Relaxed structures: KNbO3

Shear strain was applied to KNbO3 between [100] and [010]. The strain is the decrease of the right angle between them, in hundredths of a radian. Indices refer to the conventional cell of the ordered crystal (Amm2). On the cubic axes of the simpler crystal in which K and Nb aren't told apart, [010] is of the type <110> and [100] is of the type <100>. Only the atoms relaxed in the strained cells.

KNbO3 (Amm2), +0.75% shear strain between [100] and [010], relaxed in PBEsol (VASP) (doubtful):
{"group": "C2", "cell": {"a": 5.681, "b": 5.698, "c": 3.963, "beta": 90.43}, "sites": [["K", "2b", 0, 0.4868, 0.5], ["Nb", "2a", 0, 0.9993, 0], ["O", "2b", 0, 0.9672, 0.5], ["O", "4c", 0.2479, 0.2194, 0.0002]]}

KNbO3 (Amm2), +0.75% shear strain between [100] and [010], relaxed in rSCAN (GPAW):
{"group": "C2", "cell": {"a": 5.713, "b": 5.754, "c": 3.941, "beta": 90.43}, "sites": [["K", "2b", 0, 0.4903, 0.5], ["Nb", "2a", 0, 0.0064, 0], ["O", "2b", 0, 0.9633, 0.5], ["O", "4c", 0.2447, 0.216, 0.0002]]}

KNbO3 (Amm2), +0.75% shear strain between [100] and [010], relaxed in PBE (CP2K):
{"group": "C2", "cell": {"a": 5.802, "b": 5.835, "c": 3.996, "beta": 90.43}, "sites": [["K", "2b", 0, 0.4899, 0.5], ["Nb", "2a", 0, 0.0051, 0], ["O", "2b", 0, 0.9639, 0.5], ["O", "4c", 0.2444, 0.2165, 0.0003]]}

KNbO3 (Amm2), +1.5% shear strain between [100] and [010], relaxed in PBEsol (VASP) (doubtful):
{"group": "C2", "cell": {"a": 5.682, "b": 5.698, "c": 3.963, "beta": 90.86}, "sites": [["K", "2b", 0, 0.4867, 0.5], ["Nb", "2a", 0, 0.9993, 0], ["O", "2b", 0, 0.9672, 0.5], ["O", "4c", 0.2479, 0.2194, 0.0003]]}

KNbO3 (Amm2), +1.5% shear strain between [100] and [010], relaxed in rSCAN (GPAW):
{"group": "C2", "cell": {"a": 5.714, "b": 5.754, "c": 3.941, "beta": 90.86}, "sites": [["K", "2b", 0, 0.4903, 0.5], ["Nb", "2a", 0, 0.0064, 0], ["O", "2b", 0, 0.9633, 0.5], ["O", "4c", 0.2447, 0.216, 0.0005]]}

KNbO3 (Amm2), +1.5% shear strain between [100] and [010], relaxed in PBE (CP2K):
{"group": "C2", "cell": {"a": 5.802, "b": 5.835, "c": 3.997, "beta": 90.86}, "sites": [["K", "2b", 0, 0.4899, 0.5], ["Nb", "2a", 0, 0.0051, 0], ["O", "2b", 0, 0.964, 0.5], ["O", "4c", 0.2444, 0.2165, 0.0005]]}

KNbO3 (Amm2), +2.25% shear strain between [100] and [010], relaxed in PBEsol (VASP) (doubtful):
{"group": "C2", "cell": {"a": 5.682, "b": 5.698, "c": 3.963, "beta": 91.29}, "sites": [["K", "2b", 0, 0.4867, 0.5], ["Nb", "2a", 0, 0.9993, 0], ["O", "2b", 0, 0.9672, 0.5], ["O", "4c", 0.2479, 0.2194, 0.0005]]}

KNbO3 (Amm2), +2.25% shear strain between [100] and [010], relaxed in PBE (Quantum ESPRESSO):
{"group": "C2", "cell": {"a": 5.788, "b": 5.823, "c": 3.984, "beta": 91.29}, "sites": [["K", "2b", 0, 0.4901, 0.5], ["Nb", "2a", 0, 0.0057, 0], ["O", "2b", 0, 0.9638, 0.5], ["O", "4c", 0.2443, 0.2162, 0.0008]]}

KNbO3 (Amm2), +2.25% shear strain between [100] and [010], relaxed in rSCAN (GPAW):
{"group": "C2", "cell": {"a": 5.714, "b": 5.754, "c": 3.941, "beta": 91.29}, "sites": [["K", "2b", 0, 0.4902, 0.5], ["Nb", "2a", 0, 0.0064, 0], ["O", "2b", 0, 0.9633, 0.5], ["O", "4c", 0.2446, 0.216, 0.0007]]}
